Relaxed structures: Ca4Ag2PbBi

In Ca4Ag2PbBi, one Ag atom in 8 was replaced by Zn, Pd or Au. All runs used one cell of 32 atoms, in which the atoms and the lattice relaxed.

Zn substituting for Ag in Ca4Ag2PbBi (R-3m), 1 in 8, relaxed in PBE (VASP):
{"group": "R3m", "cell": {"a": 10.805, "c": 26.553}, "sites": [["Ag", "3a", 0, 0, 0.2538], ["Ag", "9b", 0.1667, 0.3334, 0.0784], ["Ag", "9b", 0.1667, 0.3335, 0.5884], ["Bi", "3a", 0, 0, 0.4999], ["Bi", "9b", 0.001, 0.5005, 0.4998], ["Ca", "3a", 0, 0, 0.1247], ["Ca", "3a", 0, 0, 0.3749], ["Ca", "3a", 0, 0, 0.6241], ["Ca", "3a", 0, 0, 0.8758], ["Ca", "9b", 0.0001, 0.5, 0.8755], ["Ca", "9b", 0.0012, 0.5006, 0.1248], ["Ca", "9b", 0.1668, 0.3337, 0.9582], ["Ca", "9b", 0.1675, 0.335, 0.7083], ["Pb", "3a", 0, 0, 0], ["Pb", "9b", 0.1674, 0.3349, 0.3337], ["Zn", "3a", 0, 0, 0.7452]]}

Pd substituting for Ag in Ca4Ag2PbBi (R-3m), 1 in 8, relaxed in PBE (VASP):
{"group": "R3m", "cell": {"a": 10.772, "c": 26.522}, "sites": [["Ag", "3a", 0, 0, 0.2576], ["Ag", "9b", 0.0011, 0.5006, 0.7446], ["Ag", "9b", 0.1667, 0.3334, 0.5887], ["Bi", "3a", 0, 0, 0.5002], ["Bi", "9b", 0.168, 0.3361, 0.8339], ["Ca", "3a", 0, 0, 0.1238], ["Ca", "3a", 0, 0, 0.3767], ["Ca", "3a", 0, 0, 0.6273], ["Ca", "3a", 0, 0, 0.8733], ["Ca", "9b", 0.0025, 0.5012, 0.625], ["Ca", "9b", 0.0074, 0.5037, 0.3759], ["Ca", "9b", 0.1678, 0.3355, 0.2084], ["Ca", "9b", 0.1701, 0.3401, 0.4569], ["Pb", "3a", 0, 0, 0.0004], ["Pb", "9b", 0.0032, 0.5016, 0.9991], ["Pd", "3a", 0, 0, 0.743]]}

Au substituting for Ag in Ca4Ag2PbBi (R-3m), 1 in 8, relaxed in PBE (VASP):
{"group": "R3m", "cell": {"a": 10.792, "c": 26.547}, "sites": [["Ag", "3a", 0, 0, 0.2571], ["Ag", "9b", 0.0003, 0.5002, 0.2554], ["Ag", "9b", 0.0011, 0.5005, 0.7444], ["Au", "3a", 0, 0, 0.7457], ["Bi", "3a", 0, 0, 0.5003], ["Bi", "9b", 0.1682, 0.3363, 0.8339], ["Ca", "3a", 0, 0, 0.1241], ["Ca", "3a", 0, 0, 0.3762], ["Ca", "3a", 0, 0, 0.6269], ["Ca", "3a", 0, 0, 0.8737], ["Ca", "9b", 0.0016, 0.5008, 0.6248], ["Ca", "9b", 0.0054, 0.5027, 0.3757], ["Ca", "9b", 0.1673, 0.3346, 0.2084], ["Ca", "9b", 0.1692, 0.3383, 0.4571], ["Pb", "3a", 0, 0, 0.0003], ["Pb", "9b", 0.004, 0.502, 0.9989]]}
